Relaxed structures: Fe2PtNi9

The amount of Cu in Fe2PtNi9 was varied, by putting it in place of one Ni atom (site 1 of 4) in cells of 24 and 12 atoms. In each cell the atoms and the lattice relaxed.

Fe2PtNi9 (P4/mmm), spin-polarized, relaxed in PBE (CP2K):
{"group": "P4/mmm", "cell": {"a": 3.604, "c": 10.739}, "sites": [["Fe", "2g", 0, 0, 0.1641], ["Ni", "1d", 0.5, 0.5, 0.5], ["Ni", "2f", 0, 0.5, 0], ["Ni", "2h", 0.5, 0.5, 0.1628], ["Ni", "4i", 0, 0.5, 0.3245], ["Pt", "1b", 0, 0, 0.5]]}

Cu substituting for Ni (site 1 of 4) in Fe2PtNi9 (P4/mmm), 5.56% Cu, spin-polarized, relaxed in PBEsol (VASP):
{"group": "Fmmm", "cell": {"a": 7.051, "b": 7.084, "c": 21.16}, "sites": [["Cu", "4a", 0, 0, 0], ["Fe", "16m", 0, 0.2472, 0.4173], ["Ni", "4b", 0, 0, 0.5], ["Ni", "8d", 0.25, 0, 0.25], ["Ni", "8e", 0.25, 0.25, 0], ["Ni", "8i", 0, 0, 0.1618], ["Ni", "8i", 0, 0, 0.3377], ["Ni", "16j", 0.25, 0.25, 0.162], ["Ni", "16n", 0.2497, 0, 0.4183], ["Pt", "8c", 0, 0.25, 0.25]]}

Cu substituting for Ni (site 1 of 4) in Fe2PtNi9 (P4/mmm), 11.1% Cu, spin-polarized, relaxed in PBEsol (VASP):
12
Lattice="3.52 0 0 0 3.5551 0 0 0 10.5891" pbc="T T T"
Ni 1.76 0 0
Cu 0 1.778 0
Ni 1.76 1.778 1.744
Fe 0 0 1.775
Ni 1.76 0 3.436
Ni 0 1.778 3.439
Pt 0 0 5.295
Ni 1.76 1.778 5.295
Ni 1.76 0 7.153
Ni 0 1.778 7.15
Fe 0 0 8.814
Ni 1.76 1.778 8.845
